Relaxed structures: In4PAs2Sb

One point defect at a time was put into In4PAs2Sb: P vacancy; Sb interstitial. The perfect cell has 32 atoms. Its lattice was held, and the atoms relaxed.

In4PAs2Sb (P-4m2), relaxed in r2SCAN+D3(BJ):
{"group": "P-4m2", "cell": {"a": 4.346, "c": 12.249}, "sites": [["As", "2f", 0.5, 0.5, 0.2366], ["In", "2g", 0, 0.5, 0.1142], ["In", "2g", 0, 0.5, 0.6407], ["P", "1a", 0, 0, 0], ["Sb", "1d", 0, 0, 0.5]]}

A neutral P vacancy in In4PAs2Sb (P-4m2), 32-atom cell, relaxed in r2SCAN:
{"group": "I-4m2", "cell": {"a": 8.739, "c": 24.596}, "sites": [["As", "16j", 0.2433, 0.2458, 0.1162], ["In", "8i", 0, 0.2378, 0.0486], ["In", "8i", 0, 0.2465, 0.8195], ["In", "8i", 0, 0.2499, 0.5583], ["In", "8i", 0, 0.2562, 0.3233], ["P", "2b", 0, 0, 0.5], ["P", "4f", 0, 0.5, 0.502], ["Sb", "2c", 0, 0.5, 0.25], ["Sb", "2d", 0, 0.5, 0.75], ["Sb", "4e", 0, 0, 0.2539]]}

A neutral P vacancy in In4PAs2Sb (P-4m2), 32-atom cell, relaxed in PBEsol:
{"group": "I-4m2", "cell": {"a": 8.697, "c": 24.522}, "sites": [["As", "16j", 0.2426, 0.2448, 0.116], ["In", "8i", 0, 0.2348, 0.0479], ["In", "8i", 0, 0.2456, 0.8192], ["In", "8i", 0, 0.2505, 0.5581], ["In", "8i", 0, 0.2573, 0.324], ["P", "2b", 0, 0, 0.5], ["P", "4f", 0, 0.5, 0.5015], ["Sb", "2c", 0, 0.5, 0.25], ["Sb", "2d", 0, 0.5, 0.75], ["Sb", "4e", 0, 0, 0.2548]]}

A neutral P vacancy in In4PAs2Sb (P-4m2), 32-atom cell, relaxed in r2SCAN+D3(BJ):
{"group": "I-4m2", "cell": {"a": 8.691, "c": 24.499}, "sites": [["As", "16j", 0.242, 0.2449, 0.1158], ["In", "8i", 0, 0.2344, 0.0473], ["In", "8i", 0, 0.2456, 0.8193], ["In", "8i", 0, 0.2503, 0.5583], ["In", "8i", 0, 0.2574, 0.324], ["P", "2b", 0, 0, 0.5], ["P", "4f", 0, 0.5, 0.5018], ["Sb", "2c", 0, 0.5, 0.25], ["Sb", "2d", 0, 0.5, 0.75], ["Sb", "4e", 0, 0, 0.2549]]}

A neutral Sb interstitial in In4PAs2Sb (P-4m2), 32-atom cell, relaxed in r2SCAN:
33
Lattice="0 8.7393 0 -8.7393 0 0 4.3696 -4.3696 12.2979" pbc="T T T"
P -8.673 0.055 0.117
P -4.303 0.063 0.083
P 0.066 4.367 0.332
In -4.303 6.514 1.28
In -4.303 2.241 1.501
In 0.066 6.647 1.548
In 0.066 2.141 1.624
As -6.384 6.564 2.845
As -2.223 6.564 2.845
As -6.454 2.196 3.052
As -2.152 2.196 3.052
In -6.36 -0.079 4.423
In -2.247 -0.079 4.423
In -6.556 4.474 4.457
In -2.051 4.474 4.457
In 0.066 1.879 5.559
Sb 0.066 -1.158 5.697
Sb -4.303 4.447 6.149
Sb -4.303 0.104 6.3
Sb 0.066 4.66 6.28
In -4.303 -2.15 7.912
In -4.303 2.345 7.964
In 0.066 -1.281 8.499
Sb 0.066 1.581 8.522
As -2.201 -2.131 9.511
As 2.334 -2.131 9.511
As -2.248 2.203 9.677
As 2.38 2.203 9.677
In -2.114 4.471 11.033
In 2.247 4.471 11.033
In -2.265 -0.038 11.113
In 2.398 -0.038 11.113
P 0.066 -0.047 12.272

A neutral Sb interstitial in In4PAs2Sb (P-4m2), 32-atom cell, relaxed in PBEsol (doubtful: a reported test of magnetic order or of stability may not show what is said of it):
33
Lattice="0 8.6971 0 -8.6971 0 0 4.3486 -4.3486 12.2612" pbc="T T T"
P -8.631 0.055 0.11
P -4.283 0.061 0.121
P 0.066 4.361 0.329
In -4.283 6.459 1.285
In -4.283 2.256 1.497
In 0.066 2.135 1.61
In 0.066 6.626 1.553
As -6.359 6.51 2.859
As -2.207 6.51 2.859
As -6.427 2.185 3.058
As -2.139 2.185 3.058
In -6.311 -0.095 4.429
In -2.255 -0.095 4.429
In -6.545 4.442 4.488
In -2.021 4.442 4.488
In 0.066 1.853 5.354
Sb 0.066 -1.237 5.654
Sb -4.283 4.434 6.137
Sb -4.283 0.129 6.315
Sb 0.066 4.601 6.374
In -4.283 -2.134 7.896
In -4.283 2.366 7.97
Sb 0.066 1.618 8.379
In 0.066 -1.234 8.456
As -2.18 -2.122 9.475
As 2.312 -2.122 9.475
As -2.21 2.205 9.635
As 2.341 2.205 9.635
In -2.09 4.455 11.01
In 2.222 4.455 11.01
In -2.26 -0.03 11.06
In 2.391 -0.03 11.06
P 0.066 -0.046 12.205

A neutral Sb interstitial in In4PAs2Sb (P-4m2), 32-atom cell, relaxed in r2SCAN+D3(BJ):
33
Lattice="0 8.6912 0 -8.6912 0 0 4.3456 -4.3456 12.2494" pbc="T T T"
P -8.625 0.055 0.114
P -4.28 0.064 0.091
P 0.066 4.344 0.336
In -4.28 6.47 1.268
In -4.28 2.237 1.497
In 0.066 6.615 1.546
In 0.066 2.126 1.619
As -6.347 6.525 2.835
As -2.213 6.525 2.835
As -6.419 2.187 3.044
As -2.141 2.187 3.044
In -6.319 -0.079 4.409
In -2.241 -0.079 4.409
In -6.532 4.451 4.447
In -2.027 4.451 4.447
In 0.066 1.861 5.519
Sb 0.066 -1.167 5.669
Sb -4.28 4.426 6.114
Sb -4.28 0.114 6.285
Sb 0.066 4.622 6.292
In -4.28 -2.14 7.874
In -4.28 2.349 7.935
In 0.066 -1.27 8.46
Sb 0.066 1.58 8.477
As -2.19 -2.124 9.467
As 2.322 -2.124 9.467
As -2.236 2.194 9.637
As 2.368 2.194 9.637
In -2.099 4.448 10.991
In 2.231 4.448 10.991
In -2.26 -0.041 11.063
In 2.391 -0.041 11.063
P 0.066 -0.051 12.209
